Relaxed structures: Pd3Ni7

One point defect at a time was put into Pd3Ni7: Ni vacancy (site 1 of 4); Ni vacancy (site 4 of 4); Pd vacancy (next to 10 Ni and 2 Pd). The perfect cell has 30 atoms. Its lattice was held, and the atoms relaxed.

A neutral Ni vacancy (site 1 of 4) in Pd3Ni7 (C2/m), 30-atom cell, spin-polarized, relaxed in PBEsol:
{"group": "P-1", "cell": {"a": 6.254, "b": 6.753, "c": 8.855, "alpha": 83.95, "beta": 89.8, "gamma": 71.57}, "sites": [["Ni", "2i", 0.0652, 0.8001, 0.7637], ["Ni", "2i", 0.0709, 0.8074, 0.2663], ["Ni", "2i", 0.1315, 0.5998, 0.5346], ["Ni", "2i", 0.2008, 0.4, 0.8018], ["Ni", "2i", 0.2633, 0.1988, 0.5693], ["Ni", "2i", 0.2728, 0.198, 0.0699], ["Ni", "2i", 0.3365, 0.0018, 0.3321], ["Ni", "2i", 0.4002, 0.8054, 0.6005], ["Ni", "2i", 0.4046, 0.8037, 0.1007], ["Ni", "2i", 0.4645, 0.5977, 0.8694], ["Pd", "1b", 0, 0, 0.5], ["Pd", "2i", 0.1273, 0.6235, 0.0289], ["Pd", "2i", 0.1968, 0.3978, 0.3018], ["Pd", "2i", 0.3196, 0.9998, 0.839], ["Pd", "2i", 0.4714, 0.6069, 0.3639]]}

A neutral Ni vacancy (site 4 of 4) in Pd3Ni7 (C2/m), 30-atom cell, spin-polarized, relaxed in PBEsol:
29
Lattice="1.0415 -3.6194 -4.9925 -6.5062 1.8097 0.0046 1.0415 7.2389 -4.9925" pbc="T T T"
Ni -3.45 3.639 -8.452
Ni -0.975 3.619 -7.94
Pd 1.513 3.696 -7.551
Ni -2.439 1.778 -6.976
Ni -2.464 5.46 -6.976
Ni 0.06 1.81 -6.51
Ni 0.028 5.445 -6.486
Ni -3.984 -0.034 -5.999
Ni -3.999 3.649 -5.998
Ni -3.979 7.247 -5.995
Pd -1.362 -0.063 -5.464
Pd -1.416 3.624 -5.501
Pd -1.368 7.297 -5.45
Ni -5.433 1.803 -5.02
Ni -5.457 5.451 -5.011
Pd -3.003 1.794 -4.466
Pd -2.994 -1.809 -4.425
Pd -3.012 5.444 -4.446
Ni -0.412 1.797 -4.023
Ni -0.435 5.442 -3.987
Ni -4.485 -0.001 -3.505
Ni -4.485 3.602 -3.484
Ni -1.991 3.602 -2.961
Ni -2.015 0.016 -2.943
Pd 0.479 -0.069 -2.57
Pd -5.979 5.425 -2.509
Ni -3.504 1.807 -1.987
Ni -0.956 1.795 -1.543
Ni -6.472 1.796 -0.028

A neutral Pd vacancy (next to 10 Ni and 2 Pd) in Pd3Ni7 (C2/m), 30-atom cell, spin-polarized, relaxed in PBEsol:
29
Lattice="1.0415 -3.6194 -4.9925 -6.5062 1.8097 0.0046 1.0415 7.2389 -4.9925" pbc="T T T"
Ni -3.393 3.692 -8.493
Ni -0.96 3.692 -7.997
Pd -4.943 5.439 -7.471
Ni -2.415 5.448 -7.07
Ni -2.435 1.8 -6.995
Ni 0.037 1.788 -6.496
Ni 0.052 5.458 -6.49
Ni -3.982 -0.054 -5.955
Ni -3.988 3.625 -5.983
Ni -3.968 7.288 -5.951
Pd -1.479 -0.104 -5.478
Pd -1.41 3.635 -5.524
Pd -1.454 7.314 -5.486
Ni -5.401 -1.805 -4.97
Ni 1.025 -0.023 -5.003
Ni -5.461 5.448 -4.987
Pd -3.011 1.793 -4.473
Pd -3.008 5.449 -4.458
Ni -0.437 -1.819 -3.981
Ni -0.442 1.792 -4.014
Ni -0.422 5.455 -3.999
Ni -4.44 -0.058 -3.506
Ni -4.487 3.611 -3.481
Ni -2.011 -0.05 -2.99
Ni -1.993 3.608 -2.968
Pd 0.519 -0.011 -2.501
Pd -5.975 5.433 -2.5
Ni -3.508 1.792 -2.009
Ni -0.974 1.801 -1.514
